Relaxed structures: Mg6Pd2Zn

Films of Mg6Pd2Zn with (11-20) faces were cut to different thicknesses. Each has the bulk's composition, and bare surfaces. Indices refer to the conventional cell of the ordered crystal (P-3m1). The in-plane lattice was held at the bulk's, and all atoms relaxed.

The (11-20) surface of Mg6Pd2Zn (P-3m1), 4.6 Å film, relaxed in r2SCAN:
18
Lattice="8.6351 0 0 0 8.0092 0 0 0 15.3043" pbc="T T F"
Mg 6.027 3.393 6.103
Mg 2.608 4.616 6.103
Mg 0.661 1.38 6.405
Mg 7.974 6.629 6.405
Mg 3.726 1.333 6.502
Mg 4.909 6.676 6.502
Zn 0 4.005 6.695
Pd 6.537 0.96 7.163
Pd 2.098 7.049 7.163
Pd 2.098 3.045 8.141
Pd 6.537 4.965 8.141
Zn 0 0 8.609
Mg 4.909 2.672 8.802
Mg 3.726 5.337 8.802
Mg 7.974 2.625 8.9
Mg 0.661 5.384 8.9
Mg 2.608 0.611 9.201
Mg 6.027 7.398 9.201

The (11-20) surface of Mg6Pd2Zn (P-3m1), 4.6 Å film, relaxed in PBEsol:
18
Lattice="8.6104 0 0 0 7.9814 0 0 0 15.3043" pbc="T T F"
Mg 6.01 3.371 6.087
Mg 2.601 4.61 6.087
Mg 0.652 1.376 6.392
Mg 7.958 6.605 6.392
Mg 3.706 1.328 6.507
Mg 4.905 6.653 6.507
Zn 0 3.991 6.707
Pd 6.523 0.951 7.172
Pd 2.087 7.03 7.172
Pd 2.087 3.04 8.133
Pd 6.523 4.942 8.133
Zn 0 0 8.597
Mg 4.905 2.663 8.797
Mg 3.706 5.319 8.797
Mg 7.958 2.614 8.913
Mg 0.652 5.367 8.913
Mg 2.601 0.62 9.217
Mg 6.01 7.362 9.217

The (11-20) surface of Mg6Pd2Zn (P-3m1), 6.9 Å film, relaxed in r2SCAN:
27
Lattice="8.6351 0 0 0 8.0092 0 0 0 17.6087" pbc="T T F"
Mg 3.872 1.373 6.214
Mg 4.763 6.636 6.214
Mg 5.971 3.794 6.373
Mg 2.664 4.216 6.373
Mg 0.792 1.371 6.508
Mg 7.843 6.638 6.508
Zn 0 4.005 6.703
Pd 6.559 1.12 6.799
Pd 2.076 6.89 6.799
Zn 0 0 8.804
Mg 2.741 0.312 8.804
Mg 4.787 2.593 8.804
Mg 7.732 2.572 8.804
Pd 2.003 2.915 8.804
Pd 6.633 5.094 8.804
Mg 0.903 5.437 8.804
Mg 3.848 5.416 8.804
Mg 5.894 7.698 8.804
Pd 6.559 1.12 10.809
Pd 2.076 6.89 10.809
Zn 0 4.005 10.906
Mg 0.792 1.371 11.101
Mg 7.843 6.638 11.101
Mg 5.971 3.794 11.235
Mg 2.664 4.216 11.235
Mg 3.872 1.373 11.395
Mg 4.763 6.636 11.395

The (11-20) surface of Mg6Pd2Zn (P-3m1), 6.9 Å film, relaxed in PBEsol:
27
Lattice="8.6104 0 0 0 7.9814 0 0 0 17.6087" pbc="T T F"
Mg 3.876 1.377 6.211
Mg 4.734 6.604 6.211
Mg 5.957 3.777 6.352
Mg 2.653 4.204 6.352
Mg 0.799 1.362 6.499
Mg 7.812 6.619 6.499
Zn 0 3.991 6.667
Pd 6.559 1.125 6.827
Pd 2.052 6.857 6.827
Zn 0 0 8.804
Mg 2.738 0.342 8.804
Mg 4.815 2.586 8.804
Mg 7.754 2.581 8.804
Pd 2.024 2.931 8.804
Pd 6.586 5.051 8.804
Mg 0.856 5.4 8.804
Mg 3.795 5.395 8.804
Mg 5.872 7.639 8.804
Pd 6.559 1.125 10.782
Pd 2.052 6.857 10.782
Zn 0 3.991 10.942
Mg 0.799 1.362 11.11
Mg 7.812 6.619 11.11
Mg 5.957 3.777 11.256
Mg 2.653 4.204 11.256
Mg 3.876 1.377 11.398
Mg 4.734 6.604 11.398

The (11-20) surface of Mg6Pd2Zn (P-3m1), 9.2 Å film, relaxed in r2SCAN:
36
Lattice="8.6351 0 0 0 8.0092 0 0 0 19.913" pbc="T T F"
Mg 3.731 1.298 6.256
Mg 6.011 3.712 6.253
Mg 2.624 4.297 6.253
Mg 4.904 6.712 6.256
Mg 0.679 1.388 6.397
Mg 7.956 6.621 6.397
Pd 6.526 1.092 6.8
Zn 0 4.005 6.775
Pd 2.109 6.918 6.8
Zn 0 0 8.625
Mg 4.714 2.596 8.633
Pd 1.983 2.792 8.571
Pd 6.652 5.217 8.571
Mg 3.921 5.413 8.633
Mg 7.731 2.6 8.899
Mg 0.905 5.41 8.899
Mg 2.699 0.112 8.966
Mg 5.936 7.897 8.966
Mg 5.936 3.893 10.947
Mg 2.699 4.117 10.947
Mg 0.905 1.405 11.014
Mg 7.731 6.604 11.014
Pd 6.652 1.212 11.342
Mg 3.921 1.408 11.28
Zn 0 4.005 11.288
Mg 4.714 6.601 11.28
Pd 1.983 6.797 11.342
Zn 0 0 13.138
Pd 2.109 2.913 13.113
Pd 6.526 5.096 13.113
Mg 7.956 2.616 13.516
Mg 0.679 5.393 13.516
Mg 2.624 0.293 13.66
Mg 4.904 2.707 13.657
Mg 3.731 5.302 13.657
Mg 6.011 7.717 13.66

The (11-20) surface of Mg6Pd2Zn (P-3m1), 9.2 Å film, relaxed in PBEsol:
36
Lattice="8.6104 0 0 0 7.9814 0 0 0 19.913" pbc="T T F"
Mg 6.003 3.669 6.231
Mg 2.607 4.313 6.231
Mg 3.698 1.285 6.267
Mg 4.912 6.696 6.267
Mg 0.655 1.389 6.359
Mg 7.955 6.592 6.359
Pd 6.509 1.069 6.816
Zn 0 3.991 6.82
Pd 2.102 6.912 6.816
Pd 1.968 2.788 8.514
Pd 6.643 5.193 8.514
Zn 0 0 8.573
Mg 4.697 2.582 8.618
Mg 3.914 5.399 8.618
Mg 7.711 2.581 8.914
Mg 0.899 5.4 8.914
Mg 2.684 0.114 9
Mg 5.926 7.868 9
Mg 5.926 3.877 10.913
Mg 2.684 4.104 10.913
Mg 0.899 1.409 10.999
Mg 7.711 6.572 10.999
Mg 3.914 1.408 11.295
Zn 0 3.991 11.34
Mg 4.697 6.573 11.295
Pd 6.643 1.203 11.399
Pd 1.968 6.779 11.399
Zn 0 0 13.093
Pd 2.102 2.922 13.097
Pd 6.509 5.06 13.097
Mg 7.955 2.602 13.554
Mg 4.912 2.706 13.646
Mg 3.698 5.276 13.646
Mg 0.655 5.38 13.554
Mg 2.607 0.322 13.682
Mg 6.003 7.659 13.682
